Crystal record: TiWIr3Ni3 (Pmm2)

This crystal was built from TiWRu3Ni3 (Pmm2; itself made from TaCo3 by substitution) by replacing Ru by Ir.

How was it computed?
Structure relaxed by PBE in the program Quantum ESPRESSO. Relaxed separately: the machine-learned potential PET-OMat-S.

Computing times, on virtual CPUs of a shared server
Method | k-points | One run
PBE (Quantum ESPRESSO) | 10×11×5 | 5.8 min on 8 CPUs
rSCAN (VASP) | 10×11×5 | not given
PET-OMat-S | n/a | under 1 s on 1 CPU
One run is the wall time to compute the 8-atom cell from scratch, at fixed geometry with those k-points, plus any analysis of its bands, orbitals and charges, which differs between methods.

The density of states is a broadened average over interpolated bands, and can be 20% or more from the value at the Fermi level itself. The properties listed below are for a state with no moment on Ni.

What does the calculation predict?
Method | Formation energy (eV/atom) | Volume per atom (Å³) | Bulk modulus (GPa) | Density of states at E_F (states/eV per atom)
PBE | −0.382 | 13.39 | n/a | 0.58
PET-OMat-S | −0.386 | 13.39 | 255 | n/a

It has no band gap in PBE, and the states at the Fermi level are mainly Ni d and Ir d.

What is known of its stability?
At 0 K, PET-OMat-S finds no imaginary vibration in a supercell of 32 atoms.

Where are the atoms?
The crystal is orthorhombic (Pmm2). Its primitive cell in JSON:
{"lattice_angstrom": [[0.0, 3.8035, 0.0], [0.0, 0.0, 3.6963], [7.6177, 0.0, 0.0]], "species": ["Ti", "Ni", "Ni", "Ni", "Ir", "Ir", "Ir", "W"], "fractional": [[0.0, 0.0, 0.5052], [0.5, 0.0, 0.2452], [0.5, 0.0, 0.7535], [0.0, 0.5, 0.7526], [0.5, 0.5, 0.992], [0.0, 0.5, 0.2474], [0.5, 0.5, 0.5084], [0.0, 0.0, 0.9955]]}